InB2N3 (P3m1)

InB2N3 was modelled from AlB2N3 (P3m1; itself made from BN by substitution) by replacing Al by In.

Method
The geometry is from PBEsol (our DFT code, 420 eV cutoff) under symmetry constraints. Single-point runs followed with the hybrid HSE06 (VASP). Values from the machine-learned potential PET-OMat-S follow a separate relaxation.

Computing times, on virtual CPUs of a shared Intel Xeon (Granite Rapids) server
Method | k-points | One run
PBEsol (our DFT code) | 10×10×2 | 36 s on 1 CPU
r2SCAN (our DFT code) | 10×10×2 | 42 s on 1 CPU
HSE06 (VASP) | 6×6×1 | not given
PET-OMat-S | n/a | under 1 s on 1 CPU
One run is the wall time to compute the 12-atom cell from scratch, at fixed geometry with those k-points, plus any analysis of its bands, orbitals and charges, which differs between methods.

Structure
The crystal is trigonal (P3m1). Its primitive cell in extended XYZ format, in Å:
12
Lattice="2.847 0 0 -1.4235 2.4656 0 0 0 14.7956" pbc="T T T"
B 1.424 0.822 4.871
B 1.424 0.822 10.179
B 1.424 0.822 14.342
B 0 1.644 12.254
N 1.424 0.822 3.398
N 0 1.644 0.057
N 1.424 0.822 8.714
N 0 1.644 5.383
N 1.424 0.822 12.812
N 0 1.644 10.738
In 0 1.644 2.203
In 0 1.644 7.522

In has 4 N at 2.03 to 2.15 Å; B has 4 N at 1.47 to 1.74 Å.

Properties
Band gap (eV): PBEsol gives 0.00, HSE06 gives 0.61
Formation energy (eV/atom): PBEsol gives −0.180, PET-OMat-S gives −0.097
Volume per atom (Å³): PBEsol gives 8.66, PET-OMat-S gives 8.91
Bulk modulus (GPa): PBEsol gives 232, PET-OMat-S gives 212
Highest TO phonon at Γ (cm⁻¹): PBEsol gives 1246, PET-OMat-S gives 1228

It has no band gap in PBEsol.

Stability
At 0 K, PBEsol finds no imaginary vibration at the zone centre.